Trigonal Ga3PBi2 from first principles

Ga3PBi2 was derived from Ga3PAs2 (P3m1; itself made from GaAs by substitution) by replacing As by Bi.

r2SCAN: meta-GGA DFT (our DFT code), gave the structure
PBEsol: plane-wave DFT (our DFT code), relaxed for itself
PET-OMAD-S: machine-learned potential, relaxed for itself
GAM: plane-wave DFT (VASP), relaxed for itself

Computing times, on virtual CPUs of a shared AMD EPYC server
Method | k-points | One run
r2SCAN (our DFT code) | 10×10×4 | 79 s on 1 CPU
PBEsol (our DFT code) | 10×10×4 | 46 s on 1 CPU
GAM (VASP) | 10×10×4 | not given
SCAN (VASP) | 10×10×4 | not given
HSE06 (our DFT code) | 10×10×4 | 71 s on 8 CPUs
PET-OMAD-S | n/a | under 1 s on 1 CPU
One run is the wall time to compute the 6-atom cell from scratch, at fixed geometry with those k-points, plus any analysis of its bands, orbitals and charges, which differs between methods.

The formation energy's elemental references include orthorhombic P. GAM is a nonseparable gradient functional of the Minnesota family, made for molecules, including those with transition metals. The density of states is a broadened average over interpolated bands, and can be 20% or more from the value at the Fermi level itself.

The crystal is trigonal, P3m1 (No. 156), with a = 4.281 Å, c = 10.543 Å. Its sites are P 1b (1/3, 2/3, 0.9157); Ga 1a (0, 0, 0.9765), 1c (2/3, 1/3, 0.3349), 1b (1/3, 2/3, 0.6919); Bi 1a (0, 0, 0.2378), 1c (2/3, 1/3, 0.5931).

Formation energy (eV/atom): r2SCAN gives −0.071, PBEsol gives 0.007, PET-OMAD-S gives 0.004, GAM gives 0.021
Volume per atom (Å³): r2SCAN gives 27.88, PBEsol gives 27.61, PET-OMAD-S gives 27.48, GAM gives 30.94
Bulk modulus (GPa): PBEsol gives 49, PET-OMAD-S gives 47
Density of states at E_F (states/eV per atom): r2SCAN gives 0.10, PBEsol gives 0.13, GAM gives 0.16
Shear modulus (GPa): PBEsol gives 24, PET-OMAD-S gives 20
Debye temperature from elasticity (K): PBEsol gives 210, PET-OMAD-S gives 193
Highest phonon at Γ (cm⁻¹): PBEsol gives 325, PET-OMAD-S gives 321

It has no band gap in r2SCAN. It has none in HSE06 either.

At 0 K, PBEsol finds no imaginary vibration at the zone centre.